Relaxed structures: Au2O3

The amount of N in Au2O3 was varied, by putting it in place of one O atom (2-fold site) in cells of 30, 20 and 10 atoms. In each cell the atoms and the lattice relaxed.

N substituting for O (2-fold site) in Au2O3 (Fdd2), 5.56% N, spin-polarized, relaxed in PBE (VASP):
30
Lattice="5.3137 -0.0087 6.075 5.3137 -0.0087 -6.075 -5.3243 6.5018 0" pbc="T T T"
O 2.652 3.242 -5.287
N 5.314 -0.009 -4.266
Au 4.067 2.66 -4.037
Au 1.236 3.825 -4.037
O 2.847 1.063 -3.587
O 2.456 5.421 -3.587
Au 6.72 0.591 -3.036
Au -1.417 5.893 -3.036
O 5.473 2.182 -2.564
O -0.17 4.302 -2.564
O 8.177 1.06 -1.527
O -2.874 5.424 -1.527
O 2.652 3.242 -1.219
Au 1.422 0.583 -0.99
Au 3.881 5.901 -0.99
O 0.194 2.18 -0.528
O 5.109 4.304 -0.528
O 5.314 -0.009 -0.219
Au 4.072 2.645 0.02
Au 1.231 3.839 0.02
O 2.846 1.053 0.478
O 2.457 5.431 0.478
Au 6.734 0.584 1.022
Au -1.431 5.9 1.022
O 5.496 2.166 1.487
O -0.193 4.318 1.487
O 2.652 3.242 2.854
O 5.314 -0.009 3.843
Au 4.085 2.648 4.084
Au 1.219 3.836 4.084

N substituting for O (2-fold site) in Au2O3 (Fdd2), 8.33% N, spin-polarized, relaxed in PBE (VASP):
20
Lattice="5.3218 -0.0115 2.0258 -0.0141 6.497 -2.0256 -5.3218 0.0117 6.0774" pbc="T T T"
O 0.182 2.175 -0.538
Au 1.236 3.823 0.016
O 2.453 5.423 0.463
Au -1.416 5.91 1.02
O -0.174 4.311 1.482
N 0.003 0.004 1.812
Au -1.242 2.676 2.057
O -2.449 1.086 2.512
O -2.881 5.435 2.522
O 2.651 3.255 2.848
Au 1.412 0.602 3.038
O 0.17 2.193 3.517
O -0.018 6.497 3.839
Au 1.221 3.843 4.085
O -2.665 3.242 4.854
Au -3.903 0.594 5.082
Au -1.443 5.9 5.073
O -0.206 4.315 5.548
Au -1.242 2.652 6.096
O -2.474 1.061 6.551

N substituting for O (2-fold site) in Au2O3 (Fdd2), 16.7% N, spin-polarized, relaxed in PBE (VASP) (doubtful):
10
Lattice="0 0 4.0555 -5.3449 0.0234 -2.0278 0.0285 -6.5098 -2.0278" pbc="T T T"
O -2.658 -3.243 -1.202
Au -3.905 -5.894 -1.016
O -5.15 -4.296 -0.541
O -0.166 -2.19 -0.541
Au -1.226 -3.832 0.032
Au -4.09 -2.655 0.032
O -2.431 -5.426 0.48
O -2.886 -1.06 0.48
N 0 0 1.813
Au -1.412 -0.592 3.039
